Relaxed structures: ZrCoBi

Biaxial strain was applied to ZrCoBi in the (110) plane. Positive strain is tensile. The atoms and the rest of the lattice relaxed, so that the only stress is the imposed one.

ZrCoBi (F-43m), +1.5% biaxial strain in the (110) plane, relaxed in r2SCAN (VASP):
{"group": "Imm2", "cell": {"a": 4.322, "b": 4.439, "c": 6.278}, "sites": [["Bi", "2a", 0, 0, 0.4986], ["Co", "2b", 0, 0.5, 0.2515], ["Zr", "2a", 0, 0, 0]]}

ZrCoBi (F-43m), +1.5% biaxial strain in the (110) plane, relaxed in PBE (GPAW):
{"group": "Imm2", "cell": {"a": 4.344, "b": 4.462, "c": 6.31}, "sites": [["Bi", "2a", 0, 0, 0.4985], ["Co", "2b", 0, 0.5, 0.2514], ["Zr", "2a", 0, 0, 0.0001]]}

ZrCoBi (F-43m), +3% biaxial strain in the (110) plane, relaxed in r2SCAN (VASP):
{"group": "Imm2", "cell": {"a": 4.272, "b": 4.505, "c": 6.37}, "sites": [["Bi", "2a", 0, 0, 0.5028], ["Co", "2b", 0, 0.5, 0.7471], ["Zr", "2a", 0, 0, 0.0001]]}

ZrCoBi (F-43m), +3% biaxial strain in the (110) plane, relaxed in PBE (GPAW):
{"group": "Imm2", "cell": {"a": 4.292, "b": 4.528, "c": 6.403}, "sites": [["Bi", "2a", 0, 0, 0.5031], ["Co", "2b", 0, 0.5, 0.7471], ["Zr", "2a", 0, 0, 0.9999]]}

ZrCoBi (F-43m), +4.5% biaxial strain in the (110) plane, relaxed in r2SCAN (VASP):
{"group": "Imm2", "cell": {"a": 4.223, "b": 4.57, "c": 6.463}, "sites": [["Bi", "2a", 0, 0, 0.5042], ["Co", "2b", 0, 0.5, 0.7455], ["Zr", "2a", 0, 0, 0.0003]]}

ZrCoBi (F-43m), +4.5% biaxial strain in the (110) plane, relaxed in PBE (GPAW):
{"group": "Imm2", "cell": {"a": 4.242, "b": 4.594, "c": 6.496}, "sites": [["Bi", "2a", 0, 0, 0.5045], ["Co", "2b", 0, 0.5, 0.7456], ["Zr", "2a", 0, 0, 0.9998]]}

ZrCoBi (F-43m), +4.5% biaxial strain in the (110) plane, other dimensions held, relaxed in r2SCAN (VASP):
{"group": "Imm2", "cell": {"a": 4.373, "b": 4.57, "c": 6.463}, "sites": [["Bi", "2a", 0, 0, 0.5019], ["Co", "2b", 0, 0.5, 0.7472], ["Zr", "2a", 0, 0, 0.0009]]}

ZrCoBi (F-43m), +4.5% biaxial strain in the (110) plane, other dimensions held, relaxed in PBE (GPAW):
{"group": "Imm2", "cell": {"a": 4.396, "b": 4.594, "c": 6.496}, "sites": [["Bi", "2a", 0, 0, 0.5021], ["Co", "2b", 0, 0.5, 0.7472], ["Zr", "2a", 0, 0, 0.0007]]}
